Relaxed structures: GaSF

Sheets with different numbers of (0001) layers were taken from layered GaSF, stacked as in the bulk. Indices refer to the conventional cell of the ordered crystal (R3m). Each sheet stands free in vacuum, and its atoms and in-plane lattice relaxed.

GaSF (R3m), relaxed in r2SCAN+D3(BJ):
{"group": "R3m", "cell": {"a": 3.63, "c": 14.998}, "sites": [["F", "3a", 0, 0, 0.1155], ["Ga", "3a", 0, 0, 0.9984], ["S", "3a", 0, 0, 0.6038]]}

GaSF (R3m), relaxed in rVV10:
{"group": "R3m", "cell": {"a": 3.69, "c": 14.825}, "sites": [["F", "3a", 0, 0, 0.1189], ["Ga", "3a", 0, 0, 0.9977], ["S", "3a", 0, 0, 0.6011]]}

A sheet of GaSF (R3m), 1 layer, relaxed in r2SCAN+D3(BJ):
3
Lattice="3.62 0 0 -1.81 3.1351 0 0 0 15.7333" pbc="T T F"
F 0 2.09 6.536
Ga 0 2.09 8.255
S 0 0 9.239

A sheet of GaSF (R3m), 1 layer, relaxed in rVV10:
3
Lattice="3.6734 0 0 -1.8367 3.1813 0 0 0 15.7333" pbc="T T F"
F 0 2.121 6.506
Ga 0 2.121 8.258
S 0 0 9.265

A sheet of GaSF (R3m), 2 layers, relaxed in r2SCAN+D3(BJ):
6
Lattice="3.6216 0 0 -1.8108 3.1364 0 0 0 20.6747" pbc="T T F"
F 0 2.091 6.328
Ga 0 2.091 8.048
S 0 0 9.028
F 1.811 1.045 11.686
Ga 1.811 1.045 13.406
S 0 2.091 14.387

A sheet of GaSF (R3m), 2 layers, relaxed in rVV10:
6
Lattice="3.6779 0 0 -1.839 3.1852 0 0 0 20.6747" pbc="T T F"
F 0 2.123 6.343
Ga 0 2.123 8.095
S 0 0 9.097
F 1.839 1.062 11.611
Ga 1.839 1.062 13.366
S 0 2.123 14.37

A sheet of GaSF (R3m), 3 layers, relaxed in r2SCAN+D3(BJ):
9
Lattice="3.6258 0 0 -1.8129 3.14 0 0 0 25.6161" pbc="T T F"
F 0 2.093 6.175
Ga 0 2.093 7.895
S 0 0 8.877
F 1.813 1.047 11.479
Ga 1.813 1.047 13.208
S 0 2.093 14.17
F 0 0 16.777
Ga 0 0 18.506
S 1.813 1.047 19.473

A sheet of GaSF (R3m), 3 layers, relaxed in rVV10:
9
Lattice="3.6821 0 0 -1.841 3.1888 0 0 0 25.6161" pbc="T T F"
F 0 2.126 6.233
Ga 0 2.126 7.986
S 0 0 8.993
F 1.841 1.063 11.451
Ga 1.841 1.063 13.217
S 0 2.126 14.197
F 0 0 16.654
Ga 0 0 18.421
S 1.841 1.063 19.407

A sheet of GaSF (R3m), 4 layers, relaxed in r2SCAN+D3(BJ):
12
Lattice="3.6251 0 0 -1.8126 3.1394 0 0 0 30.5574" pbc="T T F"
F 0 2.093 6.092
Ga 0 2.093 7.812
S 0 0 8.799
F 1.813 1.046 11.341
Ga 1.813 1.046 13.077
S 0 2.093 14.028
F 0 0 16.563
Ga 0 0 18.299
S 1.813 1.046 19.25
F 0 2.093 21.791
Ga 0 2.093 23.527
S 0 0 24.485

A sheet of GaSF (R3m), 4 layers, relaxed in rVV10:
12
Lattice="3.6824 0 0 -1.8412 3.1891 0 0 0 30.5574" pbc="T T F"
F 0 2.126 6.189
Ga 0 2.126 7.943
S 0 0 8.954
F 1.841 1.063 11.354
Ga 1.841 1.063 13.128
S 0 2.126 14.097
F 0 0 16.488
Ga 0 0 18.262
S 1.841 1.063 19.231
F 0 2.126 21.628
Ga 0 2.126 23.404
S 0 0 24.383
